Relaxed structures: Al6PAs3Sb2

Hydrostatic pressure was applied to Al6PAs3Sb2. The atoms and the lattice relaxed at each pressure.

Al6PAs3Sb2 (P3m1), relaxed in PBE (VASP):
{"group": "P3m1", "cell": {"a": 4.131, "c": 20.439}, "sites": [["Al", "1a", 0, 0, 0.1758], ["Al", "1a", 0, 0, 0.4976], ["Al", "1a", 0, 0, 0.8419], ["Al", "1c", "2/3", "1/3", 0.3365], ["Al", "1c", "2/3", "1/3", 0.6585], ["Al", "1c", "2/3", "1/3", 0.9925], ["As", "1a", 0, 0, 0.2976], ["As", "1a", 0, 0, 0.6198], ["As", "1c", "2/3", "1/3", 0.4586], ["P", "1a", 0, 0, 0.9591], ["Sb", "1c", "2/3", "1/3", 0.1242], ["Sb", "1c", "2/3", "1/3", 0.7899]]}

Al6PAs3Sb2 (P3m1), at 2 GPa, relaxed in PBE (VASP):
{"group": "P3m1", "cell": {"a": 4.087, "c": 20.245}, "sites": [["Al", "1a", 0, 0, 0.1761], ["Al", "1a", 0, 0, 0.4976], ["Al", "1a", 0, 0, 0.8421], ["Al", "1c", "2/3", "1/3", 0.3365], ["Al", "1c", "2/3", "1/3", 0.6583], ["Al", "1c", "2/3", "1/3", 0.9924], ["As", "1a", 0, 0, 0.2978], ["As", "1a", 0, 0, 0.6197], ["As", "1c", "2/3", "1/3", 0.4586], ["P", "1a", 0, 0, 0.9594], ["Sb", "1c", "2/3", "1/3", 0.1238], ["Sb", "1c", "2/3", "1/3", 0.7896]]}

Al6PAs3Sb2 (P3m1), at 4 GPa, relaxed in PBE (VASP):
{"group": "P3m1", "cell": {"a": 4.049, "c": 20.074}, "sites": [["Al", "1a", 0, 0, 0.1763], ["Al", "1a", 0, 0, 0.4976], ["Al", "1a", 0, 0, 0.8424], ["Al", "1c", "2/3", "1/3", 0.3366], ["Al", "1c", "2/3", "1/3", 0.6582], ["Al", "1c", "2/3", "1/3", 0.9922], ["As", "1a", 0, 0, 0.2979], ["As", "1a", 0, 0, 0.6197], ["As", "1c", "2/3", "1/3", 0.4587], ["P", "1a", 0, 0, 0.9597], ["Sb", "1c", "2/3", "1/3", 0.1235], ["Sb", "1c", "2/3", "1/3", 0.7893]]}

Al6PAs3Sb2 (P3m1), at 6 GPa, relaxed in PBE (VASP):
{"group": "P3m1", "cell": {"a": 4.015, "c": 19.922}, "sites": [["Al", "1a", 0, 0, 0.1765], ["Al", "1a", 0, 0, 0.4976], ["Al", "1a", 0, 0, 0.8426], ["Al", "1c", "2/3", "1/3", 0.3366], ["Al", "1c", "2/3", "1/3", 0.6581], ["Al", "1c", "2/3", "1/3", 0.992], ["As", "1a", 0, 0, 0.2981], ["As", "1a", 0, 0, 0.6197], ["As", "1c", "2/3", "1/3", 0.4587], ["P", "1a", 0, 0, 0.9599], ["Sb", "1c", "2/3", "1/3", 0.1232], ["Sb", "1c", "2/3", "1/3", 0.789]]}
